SrCd6Zn4 (P-6m2)

SrCd6Zn4 was built from SrMg6Zn4 (P-6m2) by replacing Mg by Cd.

Method
r2SCAN: meta-GGA DFT (our DFT code), gave the structure
HSE06: hybrid DFT (our DFT code), relaxed for itself
PBEsol: plane-wave DFT (our DFT code), relaxed for itself

Computing times, on virtual CPUs of a shared AMD EPYC server
Method | k-points | One run
r2SCAN (our DFT code) | 5×5×7 | 87 s on 1 CPU
PBEsol (our DFT code) | 5×5×7 | 39 s on 1 CPU
r2SCAN+rVV10+SOC (our DFT code) | 5×5×7 | 1.7 min on 2 CPUs
OFR2 (VASP) | 5×5×7 | not given
HSE06 (our DFT code) | 5×5×7 | 59 s on 8 CPUs
HISS (our DFT code) | 5×5×7 | 69 s on 8 CPUs
One run is the wall time to compute the 11-atom cell from scratch, at fixed geometry with those k-points, plus any analysis of its bands, orbitals and charges, which differs between methods.

r2SCAN: This metal's shear constants change too much with the k-mesh or smearing to give. HSE06 tends to make a metal's bands too wide and its moments too large, so a GGA is often nearer to measurement. The density of states is a broadened average over interpolated bands, and can be 20% or more from the value at the Fermi level itself.

Structure
The crystal is hexagonal (P-6m2). Its primitive cell in fractional coordinates:
a, b, c = 7.704, 7.704, 4.473 Å; α, β, γ = 90°, 90°, 120°
Cd 0.5351 0.4649 0
Cd 0.9298 0.4649 0
Cd 0.5351 0.0702 0
Cd 0.2009 0.7991 0.5
Cd 0.5982 0.7991 0.5
Cd 0.2009 0.4018 0.5
Zn 0.3333 0.6667 0
Zn 0.7915 0.2085 0.5
Zn 0.417 0.2085 0.5
Zn 0.7915 0.583 0.5
Sr 0 0 0

Properties
Formation energy (eV/atom): r2SCAN gives −0.124, HSE06 gives −0.120, PBEsol gives −0.114
Volume per atom (Å³): r2SCAN gives 20.90, HSE06 gives 21.64, PBEsol gives 20.29
Bulk modulus (GPa): r2SCAN gives 58, PBEsol gives 61
Density of states within 0.4 eV of E_F (states/eV per atom): r2SCAN gives 0.28, HSE06 gives 0.26, PBEsol gives 0.28
Highest phonon at Γ (cm⁻¹): PBEsol gives 168

It has no band gap in r2SCAN, and the states at the Fermi level are mainly Cd p and Zn p. It has none in HSE06 or HISS either.

Stability
At 0 K, PBEsol finds no imaginary vibration at the zone centre.